Relaxed structures: TaPtSe3Te

Biaxial strain was applied to TaPtSe3Te in the (100) plane. Positive strain is tensile. Indices refer to the conventional cell of the ordered crystal (Cm). The atoms and the rest of the lattice relaxed, so that the only stress is the imposed one.

TaPtSe3Te (Cm), relaxed in r2SCAN+D3(BJ)-ATM (our DFT code):
{"group": "Cm", "cell": {"a": 14.147, "b": 3.643, "c": 6.163, "beta": 115.52}, "sites": [["Pt", "2a", 0.0018, 0.5, 0.5392], ["Se", "2a", 0.1326, 0, 0.808], ["Se", "2a", 0.3587, 0, 0.6958], ["Se", "2a", 0.3999, 0.5, 0.2382], ["Ta", "2a", 0.4896, 0.5, 0.9314], ["Te", "2a", 0.1175, 0.5, 0.2873]]}

TaPtSe3Te (Cm), relaxed in vdW-DF-cx (SIESTA):
{"group": "Cm", "cell": {"a": 13.853, "b": 3.644, "c": 6.104, "beta": 115.36}, "sites": [["Pt", "2a", 0.4986, 0, 0.5414], ["Se", "2a", 0.1066, 0, 0.4398], ["Se", "2a", 0.1476, 0.5, 0.9844], ["Se", "2a", 0.3582, 0.5, 0.5392], ["Ta", "2a", 0.0105, 0, 0.9458], ["Te", "2a", 0.3785, 0, 0.0495]]}

TaPtSe3Te (Cm), -1.2% biaxial strain in the (100) plane, relaxed in r2SCAN+D3(BJ) (our DFT code):
{"group": "Cm", "cell": {"a": 14.121, "b": 3.596, "c": 6.079, "beta": 115.28}, "sites": [["Pt", "2a", 0.0015, 0.5, 0.5406], ["Se", "2a", 0.1349, 0, 0.8109], ["Se", "2a", 0.3571, 0, 0.6947], ["Se", "2a", 0.398, 0.5, 0.2356], ["Ta", "2a", 0.4896, 0.5, 0.9296], ["Te", "2a", 0.1189, 0.5, 0.2885]]}

TaPtSe3Te (Cm), -1.2% biaxial strain in the (100) plane, relaxed in rVV10 (our DFT code):
{"group": "Cm", "cell": {"a": 14.183, "b": 3.671, "c": 6.176, "beta": 115.71}, "sites": [["Pt", "2a", 0.0011, 0.5, 0.4607], ["Se", "2a", 0.1387, 0, 0.4602], ["Se", "2a", 0.3547, 0, 0.015], ["Se", "2a", 0.3952, 0.5, 0.5601], ["Ta", "2a", 0.4897, 0.5, 0.0526], ["Te", "2a", 0.1205, 0.5, 0.9515]]}

TaPtSe3Te (Cm), -1.2% biaxial strain in the (100) plane, relaxed in HSE06+D3(BJ) (our DFT code):
{"group": "Cm", "cell": {"a": 13.444, "b": 3.539, "c": 6.002, "beta": 116.13}, "sites": [["Pt", "2a", 0.0019, 0.5, 0.5413], ["Se", "2a", 0.1442, 0, 0.8225], ["Se", "2a", 0.3493, 0, 0.6825], ["Se", "2a", 0.3922, 0.5, 0.2301], ["Ta", "2a", 0.4889, 0.5, 0.9291], ["Te", "2a", 0.1235, 0.5, 0.2945]]}

TaPtSe3Te (Cm), -1.2% biaxial strain in the (100) plane, relaxed in vdW-DF-cx (SIESTA):
{"group": "Cm", "cell": {"a": 13.953, "b": 3.6, "c": 6.031, "beta": 114.62}, "sites": [["Pt", "2a", 0.4987, 0, 0.5423], ["Se", "2a", 0.1067, 0, 0.4388], ["Se", "2a", 0.1476, 0.5, 0.9837], ["Se", "2a", 0.3583, 0.5, 0.5403], ["Ta", "2a", 0.0105, 0, 0.9451], ["Te", "2a", 0.3782, 0, 0.0498]]}

TaPtSe3Te (Cm), -2.4% biaxial strain in the (100) plane, relaxed in r2SCAN+D3(BJ) (our DFT code):
{"group": "Cm", "cell": {"a": 14.245, "b": 3.552, "c": 6.006, "beta": 114.78}, "sites": [["Pt", "2a", 0.0014, 0.5, 0.5415], ["Se", "2a", 0.1351, 0, 0.8114], ["Se", "2a", 0.3572, 0, 0.6955], ["Se", "2a", 0.3974, 0.5, 0.2345], ["Ta", "2a", 0.4897, 0.5, 0.9285], ["Te", "2a", 0.1192, 0.5, 0.2885]]}

TaPtSe3Te (Cm), -2.4% biaxial strain in the (100) plane, relaxed in rVV10 (our DFT code):
{"group": "Cm", "cell": {"a": 14.31, "b": 3.626, "c": 6.101, "beta": 115.06}, "sites": [["Pt", "2a", 0.499, 0, 0.5401], ["Se", "2a", 0.105, 0, 0.4396], ["Se", "2a", 0.1451, 0.5, 0.9852], ["Se", "2a", 0.3615, 0.5, 0.5403], ["Ta", "2a", 0.0103, 0, 0.9467], ["Te", "2a", 0.3792, 0, 0.0481]]}

TaPtSe3Te (Cm), -2.4% biaxial strain in the (100) plane, relaxed in HSE06+D3(BJ) (our DFT code):
{"group": "Cm", "cell": {"a": 13.562, "b": 3.496, "c": 5.929, "beta": 115.63}, "sites": [["Pt", "2a", 0.0014, 0.5, 0.5414], ["Se", "2a", 0.1442, 0, 0.8222], ["Se", "2a", 0.3498, 0, 0.6835], ["Se", "2a", 0.3913, 0.5, 0.2287], ["Ta", "2a", 0.4893, 0.5, 0.9289], ["Te", "2a", 0.124, 0.5, 0.2952]]}

TaPtSe3Te (Cm), -2.4% biaxial strain in the (100) plane, relaxed in vdW-DF-cx (SIESTA):
{"group": "Cm", "cell": {"a": 14.101, "b": 3.556, "c": 5.958, "beta": 114.03}, "sites": [["Pt", "2a", 0.0014, 0.5, 0.4573], ["Se", "2a", 0.1413, 0, 0.4587], ["Se", "2a", 0.3528, 0, 0.0164], ["Se", "2a", 0.3931, 0.5, 0.5613], ["Ta", "2a", 0.4894, 0.5, 0.0551], ["Te", "2a", 0.122, 0.5, 0.9512]]}

TaPtSe3Te (Cm), -3.6% biaxial strain in the (100) plane, relaxed in r2SCAN+D3(BJ) (our DFT code):
{"group": "Cm", "cell": {"a": 14.368, "b": 3.509, "c": 5.932, "beta": 114.22}, "sites": [["Pt", "2a", 0.0013, 0.5, 0.542], ["Se", "2a", 0.1351, 0, 0.8117], ["Se", "2a", 0.3574, 0, 0.6966], ["Se", "2a", 0.3969, 0.5, 0.2336], ["Ta", "2a", 0.4896, 0.5, 0.9278], ["Te", "2a", 0.1197, 0.5, 0.2883]]}

TaPtSe3Te (Cm), -3.6% biaxial strain in the (100) plane, relaxed in rVV10 (our DFT code):
{"group": "Cm", "cell": {"a": 14.452, "b": 3.582, "c": 6.026, "beta": 114.47}, "sites": [["Pt", "2a", 0.001, 0.5, 0.4594], ["Se", "2a", 0.1383, 0, 0.4592], ["Se", "2a", 0.3552, 0, 0.0145], ["Se", "2a", 0.3947, 0.5, 0.5605], ["Ta", "2a", 0.4896, 0.5, 0.0536], ["Te", "2a", 0.1212, 0.5, 0.9528]]}

TaPtSe3Te (Cm), -3.6% biaxial strain in the (100) plane, relaxed in SCAN+rVV10 (VASP):
{"group": "Cm", "cell": {"a": 14.505, "b": 3.488, "c": 5.886, "beta": 113.45}, "sites": [["Pt", "2a", 0.0011, 0.5, 0.5437], ["Se", "2a", 0.1329, 0, 0.8066], ["Se", "2a", 0.3591, 0, 0.6987], ["Se", "2a", 0.3997, 0.5, 0.2394], ["Ta", "2a", 0.4895, 0.5, 0.9262], ["Te", "2a", 0.1177, 0.5, 0.2854]]}

TaPtSe3Te (Cm), -3.6% biaxial strain in the (100) plane, relaxed in HSE06+D3(BJ) (our DFT code):
{"group": "Cm", "cell": {"a": 13.679, "b": 3.453, "c": 5.856, "beta": 115.07}, "sites": [["Pt", "2a", 0.001, 0.5, 0.5413], ["Se", "2a", 0.144, 0, 0.8217], ["Se", "2a", 0.3503, 0, 0.685], ["Se", "2a", 0.3903, 0.5, 0.2273], ["Ta", "2a", 0.4895, 0.5, 0.9289], ["Te", "2a", 0.1248, 0.5, 0.2958]]}

TaPtSe3Te (Cm), -3.6% biaxial strain in the (100) plane, relaxed in vdW-DF-cx (SIESTA):
{"group": "Cm", "cell": {"a": 14.243, "b": 3.513, "c": 5.885, "beta": 113.55}, "sites": [["Pt", "2a", 0.0013, 0.5, 0.4569], ["Se", "2a", 0.1411, 0, 0.4585], ["Se", "2a", 0.353, 0, 0.0161], ["Se", "2a", 0.3926, 0.5, 0.5612], ["Ta", "2a", 0.4892, 0.5, 0.0552], ["Te", "2a", 0.1227, 0.5, 0.9521]]}

TaPtSe3Te (Cm), -3.6% biaxial strain in the (100) plane, other dimensions held, relaxed in r2SCAN+D3(BJ) (our DFT code):
{"group": "Cm", "cell": {"a": 13.915, "b": 3.509, "c": 5.932, "beta": 114.99}, "sites": [["Pt", "2a", 0.0014, 0.5, 0.5423], ["Se", "2a", 0.1407, 0, 0.8181], ["Se", "2a", 0.353, 0, 0.6902], ["Se", "2a", 0.393, 0.5, 0.2298], ["Ta", "2a", 0.4893, 0.5, 0.9277], ["Te", "2a", 0.1225, 0.5, 0.292]]}

TaPtSe3Te (Cm), -3.6% biaxial strain in the (100) plane, other dimensions held, relaxed in rVV10 (our DFT code):
{"group": "Cm", "cell": {"a": 13.968, "b": 3.582, "c": 6.026, "beta": 115.55}, "sites": [["Pt", "2a", 0.0012, 0.5, 0.5429], ["Se", "2a", 0.1447, 0, 0.8246], ["Se", "2a", 0.3506, 0, 0.6889], ["Se", "2a", 0.3902, 0.5, 0.2246], ["Ta", "2a", 0.4893, 0.5, 0.9257], ["Te", "2a", 0.1241, 0.5, 0.2932]]}

TaPtSe3Te (Cm), -3.6% biaxial strain in the (100) plane, other dimensions held, relaxed in HSE06+D3(BJ) (our DFT code):
{"group": "Cm", "cell": {"a": 13.237, "b": 3.453, "c": 5.857, "beta": 115.79}, "sites": [["Pt", "2a", 0.0017, 0.5, 0.5422], ["Se", "2a", 0.1502, 0, 0.8294], ["Se", "2a", 0.3458, 0, 0.6786], ["Se", "2a", 0.3864, 0.5, 0.224], ["Ta", "2a", 0.4888, 0.5, 0.9282], ["Te", "2a", 0.1271, 0.5, 0.2976]]}

TaPtSe3Te (Cm), -3.6% biaxial strain in the (100) plane, other dimensions held, relaxed in vdW-DF-cx (SIESTA):
{"group": "Cm", "cell": {"a": 13.758, "b": 3.513, "c": 5.885, "beta": 114.53}, "sites": [["Pt", "2a", 0.0016, 0.5, 0.4574], ["Se", "2a", 0.1474, 0, 0.4645], ["Se", "2a", 0.3485, 0, 0.0137], ["Se", "2a", 0.3879, 0.5, 0.5561], ["Ta", "2a", 0.4891, 0.5, 0.0545], ["Te", "2a", 0.1255, 0.5, 0.9539]]}
